Relaxed structures: Cu4Te2S

One point defect at a time was put into Cu4Te2S: Cu vacancy (site 2 of 3); N interstitial. The perfect cell has 28 atoms. Its lattice was held, and the atoms relaxed.

Cu4Te2S (P21/m), relaxed in r2SCAN:
{"group": "P2_1/m", "cell": {"a": 5.822, "b": 5.539, "c": 8.683, "beta": 108.7}, "sites": [["Cu", "2e", 0.2337, 0.25, 0.4673], ["Cu", "2e", 0.4634, 0.25, 0.1728], ["Cu", "4f", 0.1163, 0.0211, 0.7017], ["S", "2e", 0.0759, 0.25, 0.1854], ["Te", "2e", 0.2887, 0.75, 0.5009], ["Te", "2e", 0.4921, 0.25, 0.8797]]}

Cu4Te2S (P21/m), relaxed in PBEsol:
{"group": "P2_1/m", "cell": {"a": 5.765, "b": 5.435, "c": 8.29, "beta": 106.91}, "sites": [["Cu", "2e", 0.2309, 0.25, 0.4525], ["Cu", "2e", 0.458, 0.25, 0.1811], ["Cu", "4f", 0.1299, 0.0156, 0.7024], ["S", "2e", 0.0577, 0.25, 0.1644], ["Te", "2e", 0.2873, 0.75, 0.4828], ["Te", "2e", 0.4929, 0.75, 0.1231]]}

A neutral Cu vacancy (site 2 of 3) in Cu4Te2S (P21/m), 28-atom cell, relaxed in r2SCAN:
27
Lattice="5.8209 -5.5385 -0.1021 5.8209 5.5385 -0.1021 -2.8936 0 8.2769" pbc="T T T"
Te 9.052 1.492 0.88
Te 3.231 1.277 0.982
Cu 3.681 -1.385 1.271
S 5.736 4.154 1.394
S 5.966 -1.385 1.695
Cu 7.291 2.775 2.174
Cu 1.47 -0.006 2.276
Cu 7.352 -3.024 2.406
Cu 7.352 0.254 2.406
Cu 5.683 4.154 3.681
Te 5.613 -4.275 4.031
Te 3.047 -1.385 4.022
Cu 5.717 -1.385 4.006
Te 5.613 1.506 4.031
Te 3.074 4.154 3.965
Cu 2.968 -4.104 4.33
Cu 2.968 1.335 4.33
Cu 7.367 -0.104 5.666
Cu 1.389 -2.65 5.773
Cu 1.389 -0.119 5.773
Cu 1.546 2.873 5.768
S 2.889 -4.102 6.677
Te 5.444 -1.385 6.722
S 2.889 1.333 6.677
Cu 5.192 1.381 6.714
Cu -0.629 1.388 6.816
Te -0.317 -1.385 7.22

A neutral Cu vacancy (site 2 of 3) in Cu4Te2S (P21/m), 28-atom cell, relaxed in PBEsol:
27
Lattice="5.7607 -5.4347 -0.2247 5.7607 5.4347 -0.2247 -3.0419 0 8.0559" pbc="T T T"
Te 9.032 1.436 0.668
Te 3.271 1.282 0.892
S 5.994 -1.359 1.055
Cu 3.691 -1.359 1.219
S 5.714 4.076 1.225
Cu 7.316 2.744 2.027
Cu 7.278 -2.921 2.085
Cu 7.278 0.203 2.085
Cu 1.556 -0.027 2.252
Cu 5.704 -1.359 3.356
Cu 5.611 4.076 3.481
Te 5.413 -4.102 3.63
Te 5.413 1.385 3.63
Te 2.965 4.076 3.928
Te 3.107 -1.359 4.001
Cu 2.811 -4.056 4.216
Cu 2.811 1.339 4.216
Cu 6.958 -0.094 5.317
Cu 1.198 2.811 5.542
Cu 1.183 -2.633 5.554
Cu 1.183 -0.084 5.554
Cu 4.892 1.332 6.31
S 2.624 -4.074 6.535
Cu -0.869 1.385 6.534
S 2.624 1.356 6.535
Te 5.155 -1.359 6.644
Te -0.576 -1.359 6.918

A neutral N interstitial in Cu4Te2S (P21/m), 28-atom cell, relaxed in r2SCAN:
29
Lattice="5.8209 -5.5385 -0.1021 5.8209 5.5385 -0.1021 -2.8936 0 8.2769" pbc="T T T"
Te 9.03 1.385 0.879
Te 3.347 1.385 1.109
S 5.947 -1.452 1.35
Cu 9.486 -1.364 1.253
S 5.947 4.221 1.35
Cu 3.665 -1.405 1.355
Cu 7.322 0.1 2.323
Cu 7.322 2.669 2.323
Cu 7.389 -2.881 2.362
Cu 1.568 0.112 2.464
Cu 5.749 -1.405 3.663
Cu 5.749 4.175 3.663
Te 5.449 1.385 3.849
Te 5.641 -4.154 4.141
Te 3.12 -1.461 4.081
Te 3.12 4.23 4.081
Cu 2.95 -4.154 4.199
Cu 2.793 1.385 4.383
Cu 6.985 0.002 5.479
Cu 1.164 -2.772 5.581
Cu 1.475 -0.308 5.817
Cu 1.475 3.078 5.817
N 2.459 -4.154 6.149
S 2.716 1.385 6.691
Cu 5.018 1.385 6.792
Cu -0.246 1.385 6.884
Te 5.517 -1.265 7.156
Te -0.304 -1.504 7.259
S 3.407 -4.154 7.401

A neutral N interstitial in Cu4Te2S (P21/m), 28-atom cell, relaxed in PBEsol:
29
Lattice="5.7607 -5.4347 -0.2247 5.7607 5.4347 -0.2247 -3.0419 0 8.0559" pbc="T T T"
Te 8.972 1.359 0.641
S 5.889 -1.431 1.008
Te 3.361 1.359 0.994
S 5.889 4.148 1.008
Cu 9.399 -1.337 1.074
Cu 3.638 -1.381 1.299
Cu 7.346 -2.796 2.118
Cu 7.28 0.054 2.059
Cu 7.28 2.664 2.059
Cu 1.585 0.078 2.343
Cu 5.609 -1.388 3.295
Cu 5.609 4.106 3.295
Te 5.339 1.359 3.491
Te 5.4 -4.076 3.71
Te 3.066 -1.405 4.006
Te 3.066 4.122 4.006
Cu 2.775 -4.076 4.138
Cu 2.815 1.359 4.285
Cu 6.762 -0.059 5.183
Cu 1.001 -2.658 5.407
Cu 1.22 -0.178 5.519
Cu 1.22 2.896 5.519
N 2.191 -4.076 6.03
Cu 4.787 1.359 6.333
Cu -0.559 1.359 6.602
S 2.536 1.359 6.568
Te 5.225 -1.317 6.768
Te -0.536 -1.401 6.993
S 3.153 -4.076 7.284
